Magnetic moments of La2Ni2In (Pbam)

The starting structure is Materials Project mp-1106017.

Method
VASP relaxed the atoms and the lattice in PBE, with PBE PAW potentials (Ni_pv, In_d, La), a 520 eV cutoff, Gaussian smearing of 0.1 eV and 4×2×7 k-points along the computed cell's own vectors. The spins are collinear and spin–orbit coupling is left out, so no moment has an orbital part. An atom's moment is the part within a sphere round it, so the atoms' moments needn't add up to the cell's.

Computing times, on virtual CPUs of a shared Intel Xeon server
Method | k-points | Work | Runs | Total CPU time
PBE (VASP) | 4×2×7 | 1 cell of 20 atoms, relaxed | 6 | 34 h
A total includes any relaxation, mostly from another method's geometry, and further runs for band edges, spin states, other properties or references, whose cells and meshes can differ.

The PBE formation energy is against the pure elements, each relaxed by the same method, and has no fitted corrections. In a test on known compounds, such values lay typically 0.05 eV per atom from measured enthalpies, and over 0.18 in one case of ten. It doesn't show whether the crystal is stable against other compounds.

Structure
The crystal is orthorhombic, Pbam (No. 55), with a = 7.623 Å, b = 15.516 Å, c = 3.891 Å. These and the sites are of the conventional cell, and the computed one has 20 atoms.

Element | Site | Position | Spin moment in PBE (μB)
Ni | 4h | 0.0578, 0.4254, 1/2 | 0.00
Ni | 4h | 0.3072, 0.1816, 1/2 | 0.00
In | 4h | 0.4262, 0.3726, 1/2 | 0.00
La | 4g | 0.1086, 0.2836, 0 | 0.00
La | 4g | 0.2561, 0.0359, 0 | 0.00

Results
Property | Method and value
Net spin moment of the 20-atom cell | PBE gives 0.00 μB
Formation energy | PBE gives −0.462 eV/atom
Volume | PBE gives 23.01 Å³ per atom

In PBE the state given has no atom with a moment of 0.1 μB or more, and no gap or one of under 0.1 eV. Its spins started with sizes of 1.5 μB on Ni. The crystal was first relaxed from a start with parallel spins, and two other patterns of signs were then tried at that geometry. Both ended with much the same moments as the first. An order that wasn't tried may lie lower. The relaxation kept the symmetry of the atoms and their starting spins. Any distortions of under 0.02 Å were then averaged out.